YFe2O6 (P-31m)

This crystal was derived from YMn2O6 (P-31m) by replacing Mn by Zn, then replacing Zn by Fe.

r2SCAN: meta-GGA DFT (VASP), gave the structure
SevenNet-l3i5: machine-learned potential, relaxed for itself

Computing times, on virtual CPUs of a shared Intel Xeon server
Method | k-points | One run
r2SCAN (VASP) | 7×7×6 | not given
r2SCAN (GPAW) | 7×7×6 | 3 min on 8 CPUs
r2SCAN-L (VASP) | 7×7×6 | not given
SevenNet-l3i5 | n/a | under 1 s on 1 CPU
One run is the wall time to compute the 9-atom cell from scratch, at fixed geometry with those k-points, plus any analysis of its bands, orbitals and charges, which differs between methods.

r2SCAN often misses the gap of magnetic compounds like this one. Bulk YFe2O6 was computed with parallel spins. At its relaxed geometry under PBEsol, one antiparallel start ends about 55 meV per magnetic atom higher, and no other order was tried.

data_YFe2O6
_symmetry_space_group_name_H-M 'P-31m'
_symmetry_Int_Tables_number 162
_cell_length_a 4.853
_cell_length_b 4.853
_cell_length_c 4.864
_cell_angle_alpha 90
_cell_angle_beta 90
_cell_angle_gamma 120
loop_
_atom_site_label
_atom_site_fract_x
_atom_site_fract_y
_atom_site_fract_z
O1 0 0.3691 0.2893
Fe1 0.3333 0.6667 0.5
Y1 0 0 0

Y has 6 O at 2.28 Å; Fe has 6 O at 1.85 Å.

At 0 K, SevenNet-l3i5 finds no imaginary vibration in a supercell of 72 atoms.

Method | Formation energy (eV/atom) | Spin moment per atom (μB) | Volume per atom (Å³) | Bulk modulus (GPa)
r2SCAN | −2.066 | 0.56 | 11.02 | n/a
SevenNet-l3i5 | n/a | n/a | 11.60 | 65

It has no band gap in r2SCAN. The hybrid HSE06 in the program VASP has no result, as it failed a test of convergence. PBEsol+DMFT in the program w2dynamics has no result, as its self-consistent loop didn't settle.